Monoclinic NiAg4 from first principles

This crystal was derived from CoCu4 (I4/m; itself made from Cu by substitution) by replacing Cu by Ag, then replacing Co by Ni.

How was it computed?
Structure relaxed by PBEsol in a DFT program. Also run on that structure: r2SCAN. Relaxed separately: the machine-learned potential SevenNet-0.

Computing times, on virtual CPUs of a shared Intel Xeon (Granite Rapids) server
Method | k-points | One run
PBEsol | 7×7×5 | 3.3 min on 2 CPUs
r2SCAN | 7×7×5 | 2.8 min on 2 CPUs
SevenNet-0 | n/a | under 1 s on 1 CPU
One run is the wall time to compute the 10-atom cell from scratch, at fixed geometry with those k-points, plus any analysis of its bands, orbitals and charges, which differs between methods.

To within 0.02 Å, the relaxed crystal has the higher symmetry I4/m. In a test of crystals so near a higher symmetry, about one in twenty had stopped over 1 meV per atom short of its minimum. The density of states is a broadened average over interpolated bands, and can be 20% or more from the value at the Fermi level itself. The properties listed below are for a state with no moment on Ni.

What does the calculation predict?
Method | Formation energy (eV/atom) | Volume per atom (Å³) | Bulk modulus (GPa) | Density of states within 0.4 eV of E_F (states/eV per atom)
PBEsol | 0.145 | 15.36 | n/a | 0.52
SevenNet-0 | 0.131 | 16.54 | 96 | n/a
r2SCAN | n/a | n/a | n/a | 0.47

It has no band gap in PBEsol.

What is known of its stability?
At 0 K, SevenNet-0 finds no imaginary vibration in a supercell of 80 atoms. In PBEsol it is unstable against its elements.

Where are the atoms?
The crystal is monoclinic, C2/m (No. 12), with a = 8.827 Å, b = 3.943 Å, c = 6.242 Å, β = 135.0°. Its sites are Ni 2a (0, 0, 0); Ag 4i (0.796, 0, 0.193), 4i (0.397, 0, 0.602).